Relaxed structures: Cs2SnCl6

Biaxial strain was applied to Cs2SnCl6 in the (001) plane. Positive strain is tensile. The atoms and the rest of the lattice relaxed, so that the only stress is the imposed one.

Cs2SnCl6 (Fm-3m), relaxed in AM05 (SIESTA):
{"group": "Fm-3m", "cell": {"a": 10.681}, "sites": [["Cl", "24e", 0, 0, 0.2325], ["Cs", "8c", 0.25, 0.25, 0.25], ["Sn", "4a", 0, 0, 0]]}

Cs2SnCl6 (Fm-3m), -1% biaxial strain in the (001) plane, relaxed in r2SCAN (VASP):
{"group": "I4/mmm", "cell": {"a": 7.321, "c": 10.555}, "sites": [["Cl", "4e", 0, 0, 0.2329], ["Cl", "8h", 0.2367, 0.2367, 0], ["Cs", "4d", 0, 0.5, 0.25], ["Sn", "2a", 0, 0, 0]]}

Cs2SnCl6 (Fm-3m), -1% biaxial strain in the (001) plane, relaxed in AM05 (SIESTA):
{"group": "I4/mmm", "cell": {"a": 7.48, "c": 10.767}, "sites": [["Cl", "4e", 0, 0, 0.2309], ["Cl", "8h", 0.2345, 0.2345, 0], ["Cs", "4d", 0, 0.5, 0.25], ["Sn", "2a", 0, 0, 0]]}

Cs2SnCl6 (Fm-3m), -0.5% biaxial strain in the (001) plane, relaxed in r2SCAN (VASP):
{"group": "I4/mmm", "cell": {"a": 7.358, "c": 10.507}, "sites": [["Cl", "4e", 0, 0, 0.2338], ["Cl", "8h", 0.2357, 0.2357, 0], ["Cs", "4d", 0, 0.5, 0.25], ["Sn", "2a", 0, 0, 0]]}

Cs2SnCl6 (Fm-3m), -0.5% biaxial strain in the (001) plane, relaxed in PBEsol (VASP):
{"group": "I4/mmm", "cell": {"a": 7.279, "c": 10.393}, "sites": [["Cl", "4e", 0, 0, 0.236], ["Cl", "8h", 0.2379, 0.2379, 0], ["Cs", "4d", 0, 0.5, 0.25], ["Sn", "2a", 0, 0, 0]]}

Cs2SnCl6 (Fm-3m), -0.5% biaxial strain in the (001) plane, relaxed in AM05 (SIESTA):
{"group": "I4/mmm", "cell": {"a": 7.518, "c": 10.723}, "sites": [["Cl", "4e", 0, 0, 0.2317], ["Cl", "8h", 0.2334, 0.2334, 0], ["Cs", "4d", 0, 0.5, 0.25], ["Sn", "2a", 0, 0, 0]]}

Cs2SnCl6 (Fm-3m), +0.5% biaxial strain in the (001) plane, relaxed in r2SCAN (VASP):
{"group": "I4/mmm", "cell": {"a": 7.432, "c": 10.408}, "sites": [["Cl", "4e", 0, 0, 0.2356], ["Cl", "8h", 0.2336, 0.2336, 0], ["Cs", "4d", 0, 0.5, 0.25], ["Sn", "2a", 0, 0, 0]]}

Cs2SnCl6 (Fm-3m), +0.5% biaxial strain in the (001) plane, relaxed in PBEsol (VASP):
{"group": "I4/mmm", "cell": {"a": 7.352, "c": 10.3}, "sites": [["Cl", "4e", 0, 0, 0.2377], ["Cl", "8h", 0.2358, 0.2358, 0], ["Cs", "4d", 0, 0.5, 0.25], ["Sn", "2a", 0, 0, 0]]}

Cs2SnCl6 (Fm-3m), +0.5% biaxial strain in the (001) plane, relaxed in AM05 (SIESTA):
{"group": "I4/mmm", "cell": {"a": 7.593, "c": 10.63}, "sites": [["Cl", "4e", 0, 0, 0.2334], ["Cl", "8h", 0.2314, 0.2314, 0], ["Cs", "4d", 0, 0.5, 0.25], ["Sn", "2a", 0, 0, 0]]}

Cs2SnCl6 (Fm-3m), +1% biaxial strain in the (001) plane, relaxed in r2SCAN (VASP):
{"group": "I4/mmm", "cell": {"a": 7.468, "c": 10.358}, "sites": [["Cl", "4e", 0, 0, 0.2366], ["Cl", "8h", 0.2326, 0.2326, 0], ["Cs", "4d", 0, 0.5, 0.25], ["Sn", "2a", 0, 0, 0]]}

Cs2SnCl6 (Fm-3m), +1% biaxial strain in the (001) plane, relaxed in PBEsol (VASP):
{"group": "I4/mmm", "cell": {"a": 7.389, "c": 10.255}, "sites": [["Cl", "4e", 0, 0, 0.2386], ["Cl", "8h", 0.2348, 0.2348, 0], ["Cs", "4d", 0, 0.5, 0.25], ["Sn", "2a", 0, 0, 0]]}

Cs2SnCl6 (Fm-3m), +1% biaxial strain in the (001) plane, relaxed in AM05 (SIESTA):
{"group": "I4/mmm", "cell": {"a": 7.631, "c": 10.583}, "sites": [["Cl", "4e", 0, 0, 0.2343], ["Cl", "8h", 0.2303, 0.2303, 0], ["Cs", "4d", 0, 0.5, 0.25], ["Sn", "2a", 0, 0, 0]]}

Cs2SnCl6 (Fm-3m), +1% biaxial strain in the (001) plane, other dimensions held, relaxed in r2SCAN (VASP):
{"group": "I4/mmm", "cell": {"a": 7.468, "c": 10.457}, "sites": [["Cl", "4e", 0, 0, 0.2346], ["Cl", "8h", 0.2326, 0.2326, 0], ["Cs", "4d", 0, 0.5, 0.25], ["Sn", "2a", 0, 0, 0]]}

Cs2SnCl6 (Fm-3m), +1% biaxial strain in the (001) plane, other dimensions held, relaxed in PBEsol (VASP):
{"group": "I4/mmm", "cell": {"a": 7.389, "c": 10.346}, "sites": [["Cl", "4e", 0, 0, 0.2368], ["Cl", "8h", 0.2347, 0.2347, 0], ["Cs", "4d", 0, 0.5, 0.25], ["Sn", "2a", 0, 0, 0]]}

Cs2SnCl6 (Fm-3m), +1% biaxial strain in the (001) plane, other dimensions held, relaxed in AM05 (SIESTA):
{"group": "I4/mmm", "cell": {"a": 7.631, "c": 10.685}, "sites": [["Cl", "4e", 0, 0, 0.2323], ["Cl", "8h", 0.2303, 0.2303, 0], ["Cs", "4d", 0, 0.5, 0.25], ["Sn", "2a", 0, 0, 0]]}
